Relaxed structures: HfPt2SSe5

In HfPt2SSe5, every Hf atom was replaced by Ti or Zr. Each began in the structure of HfPt2SSe5, and the atoms and the lattice relaxed within its symmetry.

HfPt2SSe5 (Cm), relaxed in HSE06+D3 (VASP):
{"group": "Cm", "cell": {"a": 18.477, "b": 3.682, "c": 5.943, "beta": 91.51}, "sites": [["Hf", "2a", 0.3436, 0, 0.0135], ["Pt", "2a", 0.1655, 0.5, 0.9985], ["Pt", "2a", 0.4949, 0.5, 0.999], ["S", "2a", 0.3925, 0.5, 0.2586], ["Se", "2a", 0.0536, 0.5, 0.2191], ["Se", "2a", 0.1065, 0, 0.7793], ["Se", "2a", 0.2174, 0, 0.2379], ["Se", "2a", 0.2756, 0.5, 0.7563], ["Se", "2a", 0.4503, 0, 0.7379]]}

HfPt2SSe5 (Cm), relaxed in rev-vdW-DF2 (VASP):
{"group": "Cm", "cell": {"a": 18.545, "b": 3.715, "c": 5.806, "beta": 91.61}, "sites": [["Hf", "2a", 0.347, 0, 0.0163], ["Pt", "2a", 0.1655, 0.5, 0.9955], ["Pt", "2a", 0.4925, 0.5, 0.9998], ["S", "2a", 0.3909, 0.5, 0.2759], ["Se", "2a", 0.0532, 0.5, 0.2278], ["Se", "2a", 0.1054, 0, 0.7671], ["Se", "2a", 0.2185, 0, 0.2439], ["Se", "2a", 0.2774, 0.5, 0.7511], ["Se", "2a", 0.4496, 0, 0.7226]]}

HfPt2SSe5 (Cm), relaxed in r2SCAN+D3(BJ) (VASP):
{"group": "Cm", "cell": {"a": 18.536, "b": 3.695, "c": 5.876, "beta": 91.49}, "sites": [["Hf", "2a", 0.3434, 0, 0.0137], ["Pt", "2a", 0.1657, 0.5, 0.998], ["Pt", "2a", 0.4948, 0.5, 0.9994], ["S", "2a", 0.3919, 0.5, 0.2622], ["Se", "2a", 0.0539, 0.5, 0.2241], ["Se", "2a", 0.1066, 0, 0.7741], ["Se", "2a", 0.2178, 0, 0.243], ["Se", "2a", 0.2762, 0.5, 0.7518], ["Se", "2a", 0.4497, 0, 0.7337]]}

TiPt2SSe5 (Cm), relaxed in rev-vdW-DF2 (VASP):
{"group": "Cm", "cell": {"a": 18.439, "b": 3.651, "c": 5.652, "beta": 91.12}, "sites": [["Pt", "2a", 0.1663, 0.5, 0.9953], ["Pt", "2a", 0.4895, 0.5, 0.9998], ["S", "2a", 0.3866, 0.5, 0.2745], ["Se", "2a", 0.0521, 0.5, 0.2343], ["Se", "2a", 0.1045, 0, 0.758], ["Se", "2a", 0.2242, 0, 0.24], ["Se", "2a", 0.2813, 0.5, 0.7632], ["Se", "2a", 0.4441, 0, 0.7161], ["Ti", "2a", 0.3515, 0, 0.0186]]}

ZrPt2SSe5 (Cm), relaxed in rev-vdW-DF2 (VASP):
{"group": "Cm", "cell": {"a": 18.517, "b": 3.729, "c": 5.791, "beta": 91.91}, "sites": [["Pt", "2a", 0.165, 0.5, 0.9945], ["Pt", "2a", 0.4917, 0.5, 0.9999], ["S", "2a", 0.3919, 0.5, 0.2828], ["Se", "2a", 0.0531, 0.5, 0.2274], ["Se", "2a", 0.1048, 0, 0.7657], ["Se", "2a", 0.2178, 0, 0.2444], ["Se", "2a", 0.2767, 0.5, 0.7498], ["Se", "2a", 0.4503, 0, 0.7186], ["Zr", "2a", 0.3487, 0, 0.0169]]}

ZrPt2SSe5 (Cm), relaxed in r2SCAN+D3(BJ) (VASP):
{"group": "Cm", "cell": {"a": 18.496, "b": 3.71, "c": 5.87, "beta": 91.78}, "sites": [["Pt", "2a", 0.165, 0.5, 0.9967], ["Pt", "2a", 0.4936, 0.5, 0.999], ["S", "2a", 0.3931, 0.5, 0.2713], ["Se", "2a", 0.0534, 0.5, 0.2228], ["Se", "2a", 0.1058, 0, 0.7727], ["Se", "2a", 0.2169, 0, 0.2418], ["Se", "2a", 0.2755, 0.5, 0.7522], ["Se", "2a", 0.4507, 0, 0.7283], ["Zr", "2a", 0.3461, 0, 0.0151]]}

TiPt2SSe5 (Cm), held on the lattice of HfPt2SSe5, relaxed in HSE06+D3 (VASP):
{"group": "Cm", "cell": {"a": 18.478, "b": 3.68, "c": 5.933, "beta": 91.53}, "sites": [["Pt", "2a", 0.166, 0.5, 0.9974], ["Pt", "2a", 0.4924, 0.5, 0.9979], ["S", "2a", 0.3892, 0.5, 0.2501], ["Se", "2a", 0.052, 0.5, 0.2171], ["Se", "2a", 0.1052, 0, 0.7786], ["Se", "2a", 0.2232, 0, 0.2219], ["Se", "2a", 0.2793, 0.5, 0.7789], ["Se", "2a", 0.4443, 0, 0.7405], ["Ti", "2a", 0.3484, 0, 0.0177]]}

TiPt2SSe5 (Cm), held on the lattice of HfPt2SSe5, relaxed in rev-vdW-DF2 (VASP):
{"group": "Cm", "cell": {"a": 18.544, "b": 3.716, "c": 5.804, "beta": 91.65}, "sites": [["Pt", "2a", 0.1661, 0.5, 0.996], ["Pt", "2a", 0.49, 0.5, 0.9989], ["S", "2a", 0.3878, 0.5, 0.2645], ["Se", "2a", 0.0518, 0.5, 0.226], ["Se", "2a", 0.1044, 0, 0.7678], ["Se", "2a", 0.2241, 0, 0.23], ["Se", "2a", 0.2805, 0.5, 0.7717], ["Se", "2a", 0.4439, 0, 0.7256], ["Ti", "2a", 0.3515, 0, 0.0194]]}

TiPt2SSe5 (Cm), held on the lattice of HfPt2SSe5, relaxed in r2SCAN+D3(BJ) (VASP):
{"group": "Cm", "cell": {"a": 18.535, "b": 3.695, "c": 5.877, "beta": 91.46}, "sites": [["Pt", "2a", 0.166, 0.5, 0.9973], ["Pt", "2a", 0.492, 0.5, 0.998], ["S", "2a", 0.389, 0.5, 0.2547], ["Se", "2a", 0.0521, 0.5, 0.2215], ["Se", "2a", 0.1054, 0, 0.7737], ["Se", "2a", 0.223, 0, 0.2274], ["Se", "2a", 0.2794, 0.5, 0.7743], ["Se", "2a", 0.4444, 0, 0.7353], ["Ti", "2a", 0.3487, 0, 0.0178]]}
